Relaxed structures: Ag2CdSnS4

In Ag2CdSnS4, one Sn atom in 4 was replaced by Si, Nb or Ta. All runs used one cell of 32 atoms, in which the atoms and the lattice relaxed.

Si substituting for Sn in Ag2CdSnS4 (Pmn21), 1 in 4, relaxed in r2SCAN:
32
Lattice="0 -7.1804 6.7458 0 7.1557 6.7197 -7.9505 -0.0123 6.7328" pbc="T T T"
Ag -1.989 1.229 3.247
Cd 0 -2.5 3.575
S -2.058 -1.139 4.226
S 0 2.303 4.434
S 0 -4.792 4.667
Ag -6.097 -1.176 6.719
Si 0 -4.806 6.809
Ag -1.913 -1.287 6.759
Sn 0 2.339 6.838
Cd -4.017 2.484 6.801
S -1.737 -5.884 7.486
S -6.214 1.284 7.473
S 0 -2.807 7.567
S -1.959 1.138 7.608
S 0 4.568 7.738
S -4.026 -2.333 7.753
Ag -5.961 1.217 9.98
Cd 0 -2.59 10.128
Ag -1.936 1.226 10.141
Sn -3.977 -2.39 10.163
Sn -3.973 4.778 10.15
S -2.003 -1.215 10.92
S -5.947 5.953 10.907
S -3.963 -4.65 10.989
S -5.892 -1.151 10.959
S -3.988 2.518 10.976
Ag -6.037 -1.299 13.491
Ag -1.854 -1.188 13.452
Cd -3.934 2.471 13.534
S -5.992 1.125 14.341
S -3.924 -2.346 14.486
Ag -6.015 1.214 16.874

Si substituting for Sn in Ag2CdSnS4 (Pmn21), 1 in 4, relaxed in PBEsol:
32
Lattice="0 -7.0495 6.6664 0 7.0317 6.6475 -7.9067 -0.0089 6.657" pbc="T T T"
Ag -1.972 1.223 3.215
Cd 0 -2.449 3.525
S -2.032 -1.095 4.195
S 0 2.247 4.35
S 0 -4.732 4.58
Ag -6.045 -1.16 6.641
Si 0 -4.717 6.732
Ag -1.923 -1.273 6.676
Cd -3.986 2.428 6.729
Sn 0 2.305 6.762
S -1.741 -5.795 7.419
S -6.165 1.245 7.409
S 0 -2.701 7.465
S -1.955 1.095 7.548
S -4.007 -2.269 7.634
S 0 4.549 7.641
Ag -5.934 1.214 9.872
Cd 0 -2.521 10.005
Ag -1.928 1.224 10.029
Sn -3.951 4.696 10.043
Sn -3.956 -2.345 10.052
S -1.981 -1.164 10.818
S -5.926 5.877 10.809
S -3.938 -4.618 10.861
S -5.875 -1.104 10.852
S -3.968 2.422 10.852
Ag -5.984 -1.282 13.333
Ag -1.862 -1.169 13.298
Cd -3.92 2.419 13.386
S -5.951 1.086 14.205
S -3.9 -2.278 14.291
Ag -5.979 1.215 16.686

Nb substituting for Sn in Ag2CdSnS4 (Pmn21), 1 in 4, spin-polarized, relaxed in r2SCAN:
32
Lattice="0 -7.1808 6.7815 0 7.1495 6.7484 -8.0669 -0.0157 6.7649" pbc="T T T"
Ag -2.036 1.184 3.356
Cd 0 -2.544 3.467
S -2.061 -1.21 4.238
S 0 2.352 4.394
Ag -1.906 -1.276 6.775
Ag -6.06 -1.205 6.799
Sn 0 2.37 6.804
Cd -4.009 2.476 6.827
Nb 0 -4.873 6.883
S -1.964 -5.944 7.603
S -6.103 1.221 7.587
S -1.944 1.161 7.594
S 0 -2.685 7.713
S 0 4.625 7.66
S -4.007 -2.339 7.808
Ag -6.031 1.169 10.121
Ag -2.003 1.227 10.117
Sn -4.029 -2.394 10.224
Sn -4.037 4.771 10.207
Cd 0 -2.457 10.258
S -4.032 -4.662 11.045
S -6.006 -1.226 11.003
S -2.087 -1.18 11.022
S -4.034 2.503 11.029
S -5.98 5.985 11.006
S 0 2.308 11.287
Ag -6.161 -1.292 13.54
Ag -2.006 -1.221 13.564
Cd -4.058 2.461 13.592
S -6.123 1.146 14.359
S -4.059 -2.355 14.573
Ag -6.064 1.211 16.882

Nb substituting for Sn in Ag2CdSnS4 (Pmn21), 1 in 4, spin-polarized, relaxed in PBEsol:
32
Lattice="0 -7.0495 6.7065 0 7.0212 6.6764 -8.022 -0.0142 6.6915" pbc="T T T"
Ag -2.031 1.181 3.327
Cd 0 -2.471 3.408
S -2.03 -1.162 4.213
S 0 2.288 4.302
Ag -1.921 -1.264 6.699
Ag -6.015 -1.197 6.717
Sn 0 2.324 6.724
Nb 0 -4.777 6.807
Cd -3.988 2.408 6.756
S -1.932 -5.853 7.543
S -1.946 1.113 7.54
S -6.09 1.183 7.528
S 0 -2.597 7.599
S 0 4.598 7.561
S -3.988 -2.282 7.689
Ag -5.991 1.167 10.019
Ag -1.976 1.224 10.011
Cd 0 -2.396 10.14
Sn -4.009 -2.348 10.118
Sn -4.013 4.687 10.103
S -4.019 -4.634 10.923
S -5.992 -1.176 10.905
S -2.058 -1.129 10.92
S -4.003 2.402 10.908
S -5.964 5.906 10.905
S 0 2.262 11.159
Ag -6.101 -1.278 13.39
Ag -2.007 -1.211 13.408
Cd -4.034 2.394 13.448
S -6.076 1.099 14.232
S -4.034 -2.296 14.381
Ag -6.046 1.21 16.703

Ta substituting for Sn in Ag2CdSnS4 (Pmn21), 1 in 4, relaxed in r2SCAN:
32
Lattice="0 -7.1646 6.797 0 7.1516 6.7831 -8.1099 -0.0065 6.79" pbc="T T T"
Cd 0 -2.456 3.425
Ag -2.073 1.2 3.402
S -2.058 -1.2 4.249
S 0 2.347 4.395
S 0 -4.786 4.598
Ag -1.975 -1.256 6.778
Ag -6.066 -1.235 6.798
Sn 0 2.361 6.823
Ta 0 -4.813 6.891
Cd -4.013 2.46 6.853
S -1.887 -5.917 7.625
S -6.223 1.241 7.618
S -1.957 1.156 7.646
S 0 -2.673 7.709
S 0 4.638 7.676
S -4.027 -2.354 7.826
Ag -6.036 1.194 10.192
Ag -2.005 1.253 10.161
Sn -4.048 -2.382 10.268
Cd 0 -2.435 10.337
Sn -4.062 4.776 10.261
S -6.052 -1.207 11.039
S -6.029 6.004 11.049
S -4.075 -4.673 11.097
S -2.08 -1.154 11.056
S -4.035 2.485 11.091
Ag -6.135 -1.262 13.568
Ag -2.044 -1.241 13.588
Cd -4.096 2.453 13.643
S -6.152 1.149 14.436
S -4.083 -2.36 14.616
Ag -6.105 1.247 16.951

Ta substituting for Sn in Ag2CdSnS4 (Pmn21), 1 in 4, relaxed in PBEsol:
32
Lattice="0 -7.0382 6.7196 0 7.0228 6.703 -8.0485 -0.0077 6.7113" pbc="T T T"
Ag -2.052 1.189 3.348
Cd 0 -2.406 3.382
S -2.026 -1.156 4.225
S 0 2.279 4.301
S 0 -4.72 4.524
Ag -1.956 -1.255 6.705
Ag -6.02 -1.211 6.722
Sn 0 2.32 6.738
Ta 0 -4.733 6.815
Cd -3.976 2.404 6.771
S -6.161 1.202 7.547
S -1.887 -5.828 7.555
S 0 -2.586 7.612
S -1.95 1.107 7.582
S 0 4.607 7.577
S -4.001 -2.29 7.702
Ag -1.972 1.244 10.047
Ag -5.996 1.181 10.059
Sn -4.029 4.688 10.145
Cd 0 -2.385 10.212
Sn -4.02 -2.343 10.153
S -6.022 -1.164 10.937
S -2.049 -1.111 10.949
S -6 5.92 10.94
S -4.045 -4.649 10.962
S -4.003 2.382 10.953
Ag -6.092 -1.262 13.417
Ag -2.029 -1.219 13.433
Cd -4.072 2.396 13.482
S -6.098 1.099 14.293
S -4.047 -2.298 14.413
Ag -6.077 1.236 16.759
